Trigonal CaHg2Sb2 from first principles

This crystal was derived from CaMg2Sb2 (P-3m1) by replacing Mg by Hg.

PBEsol: plane-wave DFT (VASP), gave the structure
PET-OMAD-S: machine-learned potential, relaxed for itself
LDA: plane-wave DFT (GPAW), relaxed for itself

Computing times, on virtual CPUs of a shared Intel Xeon server
Method | k-points | One run
PBEsol (VASP) | 9×9×5 | not given
LDA (GPAW) | 9×9×5 | 2.4 min on 2 CPUs
HSE06 (VASP) | 5×5×3 | not given
PET-OMAD-S | n/a | under 1 s on 1 CPU
One run is the wall time to compute the 5-atom cell from scratch, at fixed geometry with those k-points, plus any analysis of its bands, orbitals and charges, which differs between methods.

The density of states is a broadened average over interpolated bands, and can be 20% or more from the value at the Fermi level itself.

data_CaHg2Sb2
_symmetry_space_group_name_H-M 'P-3m1'
_symmetry_Int_Tables_number 164
_cell_length_a 4.7
_cell_length_b 4.7
_cell_length_c 7.39
_cell_angle_alpha 90
_cell_angle_beta 90
_cell_angle_gamma 120
loop_
_atom_site_label
_atom_site_fract_x
_atom_site_fract_y
_atom_site_fract_z
Hg1 0.6667 0.3333 0.3531
Ca1 0 0 0
Sb1 0.3333 0.6667 0.2357

Method | Formation energy (eV/atom) | Volume per atom (Å³) | Density of states at E_F (states/eV per atom) | Highest phonon at Γ (cm⁻¹)
PBEsol | −0.329 | 28.28 | 0.16 | 143
PET-OMAD-S | −0.335 | 28.09 | n/a | 145
LDA | −0.368 | 27.17 | 0.13 | 149

It has no band gap in PBEsol.

At 0 K, PBEsol finds almost no stiffness against one strain.